Relaxed structures: Al2AsSb

Films of Al2AsSb with (11-20) faces were cut to different thicknesses. Each has the bulk's composition, and bare surfaces. Indices refer to the conventional cell of the ordered crystal (R3m). On the cubic axes of the simpler crystal in which As and Sb aren't told apart, (11-20) is of the type {110}. The in-plane lattice was held at the bulk's, and all atoms relaxed.

The (11-20) surface of Al2AsSb (R3m), 12.7 Å film, relaxed in PBE (GPAW):
24
Lattice="7.334 -0.0003 0 -2.4353 6.9035 0 0 0 23.5756" pbc="T T F"
Sb 1.278 6.827 6.027
As -1.147 3.438 6.498
Al 4.025 2.384 6.976
Al -0.956 5.822 7.147
Al 2.439 6.17 8.376
Al -0.187 2.617 8.641
Sb 2.341 3.525 8.635
As 7.234 0.072 8.684
Sb 3.59 0.037 10.61
Al 3.688 2.689 10.793
As 6.044 3.508 10.75
Al -1.398 6.056 10.761
As 7.262 0.056 12.825
Al -0.18 2.605 12.815
Al 2.47 6.141 12.782
Sb 2.372 3.489 12.966
Sb 3.558 0.073 14.94
As 6.016 3.524 14.891
Al -1.405 6.069 14.935
Al 3.657 2.719 15.2
Al 0.261 2.37 16.429
Al 2.808 5.836 16.6
As -2.365 6.89 17.077
Sb 2.495 3.375 17.549
